Computed properties of IrSnS4 (C2/m)

The starting structure is a calculated one from the Alexandria database (agm005747677).

We optimised the atoms and lattice with plane-wave r2SCAN+D3(BJ) in our DFT code, keeping the symmetry. We then ran the hybrid HSE06+D3(BJ) (our DFT code) and the hybrid HSE12 (our DFT code) on the result. For comparison we relaxed it with rVV10 (our DFT code).

Computing times, on virtual CPUs of a shared Intel Xeon server
Method | k-points | One run
r2SCAN+D3(BJ) (our DFT code) | 11×11×6 | 2.6 min on 2 CPUs
r2SCAN+D3(BJ) (VASP) | 11×11×6 | not given
rVV10 (our DFT code) | 11×11×6 | 2 min on 2 CPUs
OFR2 (VASP) | 11×11×6 | not given
r2SCAN+SOC (our DFT code) | 11×11×6 | 3.3 min on 4 CPUs
HSE06+D3(BJ) (our DFT code) | 10×10×6 | 2.4 min on 8 CPUs
HSE12 (our DFT code) | 10×10×6 | 1.7 min on 8 CPUs
One run is the wall time to compute the 6-atom cell from scratch, at fixed geometry with those k-points, plus any analysis of its bands, orbitals and charges, which differs between methods.

The formation energy's elemental references include the S8 molecule. HSE06+D3(BJ) tends to make a metal's bands too wide and its moments too large, so a GGA is often nearer to measurement. HSE12 tends to make a metal's bands too wide and its moments too large, so a GGA is often nearer to measurement. HSE12 is a refit of the screened hybrid HSE06, with more exact exchange. The density of states is a broadened average over interpolated bands, and can be 20% or more from the value at the Fermi level itself.

data_IrSnS4
_symmetry_space_group_name_H-M 'C2/m'
_symmetry_Int_Tables_number 12
_cell_length_a 11.002
_cell_length_b 3.574
_cell_length_c 6.307
_cell_angle_alpha 90
_cell_angle_beta 101.29
_cell_angle_gamma 90
loop_
_atom_site_label
_atom_site_fract_x
_atom_site_fract_y
_atom_site_fract_z
S1 0.1176 0 0.3922
S2 0.3729 0 0.1541
Sn1 0 0 0
Ir1 0 0.5 0.5

Property | Method and value
Formation energy (eV/atom) | r2SCAN+D3(BJ) gives −0.514, rVV10 gives −0.456
Volume per atom (Å³) | r2SCAN+D3(BJ) gives 20.27, rVV10 gives 21.21
Bulk modulus (GPa) | rVV10 gives 48
Density of states at E_F (states/eV per atom) | r2SCAN+D3(BJ) gives 0.73, HSE06+D3(BJ) gives 0.57, rVV10 gives 0.77, HSE12 gives 0.48
Shear modulus (GPa) | rVV10 gives 17
Highest phonon at Γ (cm⁻¹) | rVV10 gives 329

It has no band gap in r2SCAN+D3(BJ), and the states at the Fermi level are mainly S p and Ir d. It has none in HSE06+D3(BJ) or HSE12 either.

At 0 K, rVV10 finds no imaginary vibration at the zone centre.